Relaxed structures: Zr4RuN2

In Zr4RuN2, one N atom in 8 was replaced by F or S. All runs used one cell of 28 atoms, in which the atoms and the lattice relaxed.

Zr4RuN2 (Cmcm), relaxed in r2SCAN:
{"group": "Cmcm", "cell": {"a": 3.295, "b": 11.167, "c": 11.819}, "sites": [["N", "8f", 0, 0.3673, 0.5584], ["Ru", "4c", 0, 0.1088, 0.75], ["Zr", "4a", 0, 0, 0], ["Zr", "4c", 0, 0.4276, 0.75], ["Zr", "8f", 0, 0.2683, 0.1083]]}

Zr4RuN2 (started in Cmcm), relaxed in PBEsol (doubtful: it relaxed to a cell whose proportions differ from the given one's by over 8%):
{"group": "P2_1/m", "cell": {"a": 3.268, "b": 11.726, "c": 5.764, "beta": 106.46}, "sites": [["N", "4f", 0.3671, 0.5597, 0.734], ["Ru", "2e", 0.1082, 0.75, 0.2164], ["Zr", "2a", 0, 0, 0], ["Zr", "2e", 0.4271, 0.75, 0.8539], ["Zr", "4f", 0.2684, 0.1072, 0.5371]]}

Zr4RuN2 (started in Cmcm), relaxed in HSE06:
{"group": "P2_1/m", "cell": {"a": 3.276, "b": 11.783, "c": 5.802, "beta": 106.4}, "sites": [["N", "4f", 0.3671, 0.0581, 0.7341], ["Ru", "2e", 0.1097, 0.25, 0.2196], ["Zr", "2a", 0, 0, 0], ["Zr", "2e", 0.4281, 0.25, 0.8561], ["Zr", "4f", 0.2683, 0.6085, 0.5365]]}

F substituting for N in Zr4RuN2 (Cmcm), 1 in 8, relaxed in r2SCAN:
28
Lattice="-1.6537 5.6077 -0.0025 6.615 0 -0.0024 -3.3032 0.0066 -11.8305" pbc="T T T"
N -0.001 4.148 -11.126
F -3.302 4.291 -11.06
Zr -1.572 2.54 -10.561
Zr 1.582 2.582 -10.53
Ru -0.003 1.235 -8.934
Ru 3.316 1.252 -8.923
Zr 0.006 4.803 -8.871
Zr -3.313 4.83 -8.719
Zr -1.652 2.59 -7.197
Zr 1.654 2.602 -7.195
N 0.004 4.113 -6.604
N 3.308 4.113 -6.586
Zr -1.642 5.599 -5.904
Zr 1.645 5.61 -5.903
N -1.653 1.488 -5.224
N 1.656 1.485 -5.221
Zr 0.002 2.998 -4.636
Zr 3.308 3.011 -4.637
Zr 1.651 0.804 -2.962
Zr 4.969 0.796 -3.016
Ru -1.641 4.369 -2.927
Ru 1.643 4.366 -2.928
Zr 0 2.912 -1.349
Zr 3.314 3.015 -1.27
N 1.662 1.436 -0.701
N 4.958 1.462 -0.719
Zr 3.403 0.074 -0.093
Zr 6.52 0.07 -0.072

F substituting for N in Zr4RuN2 (Cmcm), 1 in 8, relaxed in PBEsol (doubtful: it relaxed to a cell whose proportions differ from the given one's by over 8%):
28
Lattice="-1.6404 5.5521 -0.0091 6.5611 -0.0002 -0.0023 -3.2765 0.0206 -11.7383" pbc="T T T"
N -0.001 4.12 -11.037
F -3.279 4.266 -10.955
Zr -1.564 2.532 -10.496
Zr 1.573 2.57 -10.468
Ru -0.003 1.224 -8.874
Ru 3.288 1.243 -8.862
Zr 0.005 4.758 -8.805
Zr -3.284 4.785 -8.649
Zr -1.638 2.568 -7.135
Zr 1.641 2.579 -7.132
N 0.003 4.074 -6.57
N 3.282 4.071 -6.543
Zr -1.629 5.549 -5.863
Zr 1.632 5.559 -5.864
N -1.639 1.482 -5.176
N 1.643 1.479 -5.17
Zr 0.001 2.975 -4.613
Zr 3.282 2.986 -4.612
Zr 4.928 0.797 -2.993
Zr 1.637 0.806 -2.943
Ru -1.626 4.34 -2.906
Ru 1.628 4.336 -2.908
Zr 0.001 2.883 -1.327
Zr 3.286 2.984 -1.258
N 1.651 1.431 -0.712
N 4.916 1.457 -0.732
Zr 3.374 0.073 -0.088
Zr 6.468 0.068 -0.068

F substituting for N in Zr4RuN2 (Cmcm), 1 in 8, relaxed in HSE06:
28
Lattice="-1.6438 5.5919 -0.0055 6.5759 0.0002 -0.0021 -3.2842 0.0127 -11.8037" pbc="T T T"
N -0.001 4.139 -11.107
F -3.283 4.271 -11.051
Zr -1.561 2.539 -10.533
Zr 1.57 2.582 -10.502
Ru -0.003 1.244 -8.914
Ru 3.296 1.261 -8.907
Zr 0.007 4.796 -8.853
Zr -3.294 4.826 -8.695
Zr -1.643 2.586 -7.182
Zr 1.645 2.597 -7.179
N 0.004 4.1 -6.587
N 3.289 4.101 -6.569
Zr -1.632 5.586 -5.894
Zr 1.635 5.596 -5.891
N -1.643 1.488 -5.214
N 1.646 1.484 -5.211
Zr 0.001 2.991 -4.627
Zr 3.289 3.004 -4.628
Zr 1.639 0.799 -2.955
Zr 4.941 0.791 -3.011
Ru -1.631 4.347 -2.92
Ru 1.634 4.346 -2.92
Zr 0 2.911 -1.356
Zr 3.294 3.008 -1.27
N 1.65 1.441 -0.697
N 4.93 1.467 -0.713
Zr 3.383 0.08 -0.095
Zr 6.48 0.076 -0.076

S substituting for N in Zr4RuN2 (Cmcm), 1 in 8, relaxed in r2SCAN:
28
Lattice="-1.662 5.6325 -0.0001 6.6509 0.0008 -0.003 -3.3201 0.0014 -11.941" pbc="T T T"
N 0.001 4.119 -11.261
S -3.309 4.183 -11.163
Zr -1.569 2.484 -10.637
Zr 1.576 2.523 -10.613
Zr 0.006 4.817 -8.956
Ru 0.012 1.226 -8.892
Ru 3.315 1.24 -8.916
Zr -3.331 4.856 -8.739
Zr -1.657 2.603 -7.239
Zr 1.66 2.606 -7.234
N 0.002 4.142 -6.654
N 3.327 4.133 -6.614
Zr -1.645 5.631 -5.945
Zr 1.649 5.633 -5.947
N -1.662 1.502 -5.27
N 1.666 1.493 -5.267
Zr 0.003 3.027 -4.686
Zr 3.327 3.029 -4.677
Zr 4.992 0.822 -3.054
Zr 1.665 0.811 -3.014
Ru -1.666 4.41 -3.012
Ru 1.674 4.414 -3.014
Zr 0.01 2.953 -1.397
Zr 3.325 3.045 -1.313
N 4.988 1.528 -0.754
N 1.67 1.511 -0.745
Zr 3.425 0.071 -0.151
Zr 6.553 0.073 -0.113

S substituting for N in Zr4RuN2 (Cmcm), 1 in 8, relaxed in PBEsol (doubtful: it relaxed to a cell whose proportions differ from the given one's by over 8%):
28
Lattice="-1.649 5.573 -0.0048 6.5978 0.0005 -0.003 -3.2935 0.0116 -11.8438" pbc="T T T"
N 0.001 4.084 -11.158
S -3.282 4.151 -11.062
Zr -1.557 2.467 -10.569
Zr 1.564 2.506 -10.548
Ru 3.288 1.23 -8.856
Zr 0.007 4.765 -8.888
Ru 0.014 1.21 -8.832
Zr -3.306 4.81 -8.664
Zr -1.644 2.581 -7.171
Zr 1.647 2.581 -7.166
N 0.003 4.099 -6.621
N 3.3 4.088 -6.568
Zr -1.632 5.577 -5.9
Zr 1.635 5.578 -5.902
N -1.649 1.495 -5.217
N 1.651 1.486 -5.211
Zr 0.003 3 -4.662
Zr 3.3 2.999 -4.65
Zr 1.652 0.808 -2.989
Zr 4.951 0.822 -3.029
Ru -1.654 4.375 -2.983
Ru 1.66 4.378 -2.987
Zr 0.01 2.928 -1.373
Zr 3.298 3.012 -1.294
N 1.658 1.498 -0.758
N 4.948 1.518 -0.766
Zr 3.396 0.066 -0.145
Zr 6.504 0.069 -0.111

S substituting for N in Zr4RuN2 (Cmcm), 1 in 8, relaxed in HSE06:
28
Lattice="-1.6519 5.615 0.0002 6.6111 0.001 -0.003 -3.3002 0.0008 -11.8992" pbc="T T T"
N 0.001 4.104 -11.225
S -3.289 4.169 -11.124
Zr -1.56 2.48 -10.598
Zr 1.568 2.517 -10.574
Ru 0.012 1.233 -8.86
Ru 3.296 1.245 -8.886
Zr 0.006 4.806 -8.926
Zr -3.312 4.843 -8.713
Zr -1.647 2.593 -7.217
Zr 1.65 2.596 -7.211
N 0.002 4.126 -6.625
N 3.307 4.118 -6.591
Zr -1.635 5.613 -5.926
Zr 1.639 5.615 -5.927
N -1.652 1.499 -5.254
N 1.656 1.489 -5.251
Zr 0.003 3.019 -4.666
Zr 3.308 3.02 -4.659
Zr 1.654 0.803 -3.003
Zr 4.963 0.813 -3.042
Ru -1.656 4.385 -3.002
Ru 1.664 4.39 -3.005
Zr 0.009 2.946 -1.387
Zr 3.306 3.036 -1.31
N 1.661 1.507 -0.738
N 4.957 1.523 -0.747
Zr 3.402 0.072 -0.151
Zr 6.516 0.075 -0.11
